Relaxed structures: WMo2CrN4

In WMo2CrN4, every Mo atom was replaced by Ti, V or Nb. Each began in the structure of WMo2CrN4, and the atoms and the lattice relaxed within its symmetry.

WTi2CrN4 (P-3m1), held on the lattice of WMo2CrN4, spin-polarized, relaxed in PBE (VASP):
{"group": "P-3m1", "cell": {"a": 2.838, "c": 11.132}, "sites": [["Cr", "1b", 0, 0, 0.5], ["N", "2d", "1/3", "2/3", 0.6139], ["N", "2d", "1/3", "2/3", 0.8685], ["Ti", "2c", 0, 0, 0.2609], ["W", "1a", 0, 0, 0]]}
